Relaxed structures: Cs2BaCd2Se4

In Cs2BaCd2Se4, every Cs atom was replaced by K, Rb or Tl. Each began in the structure of Cs2BaCd2Se4, and the atoms and the lattice relaxed within its symmetry.

Cs2BaCd2Se4 (C2/m), relaxed in PBEsol (VASP):
{"group": "C2/m", "cell": {"a": 17.164, "b": 4.474, "c": 8.55, "beta": 110.33}, "sites": [["Ba", "2a", 0, 0, 0], ["Cd", "4i", 0.1713, 0.5, 0.9727], ["Cs", "4i", 0.1259, 0, 0.5495], ["Se", "4i", 0.0236, 0.5, 0.7516], ["Se", "4i", 0.2077, 0, 0.1681]]}

Tl2BaCd2Se4 (C2/m), relaxed in r2SCAN (VASP):
{"group": "C2/m", "cell": {"a": 17.222, "b": 4.386, "c": 8.2, "beta": 109.68}, "sites": [["Ba", "2a", 0, 0, 0], ["Cd", "4i", 0.1765, 0.5, 0.9801], ["Se", "4i", 0.0309, 0.5, 0.7375], ["Se", "4i", 0.208, 0, 0.1857], ["Tl", "4i", 0.1157, 0, 0.5564]]}

Tl2BaCd2Se4 (C2/m), held on the lattice of Cs2BaCd2Se4, relaxed in PBEsol (VASP):
{"group": "C2/m", "cell": {"a": 17.164, "b": 4.474, "c": 8.55, "beta": 110.33}, "sites": [["Ba", "2a", 0, 0, 0], ["Cd", "4i", 0.1756, 0.5, 0.9787], ["Se", "4i", 0.0275, 0.5, 0.7452], ["Se", "4i", 0.2071, 0, 0.1702], ["Tl", "4i", 0.1133, 0, 0.5934]]}
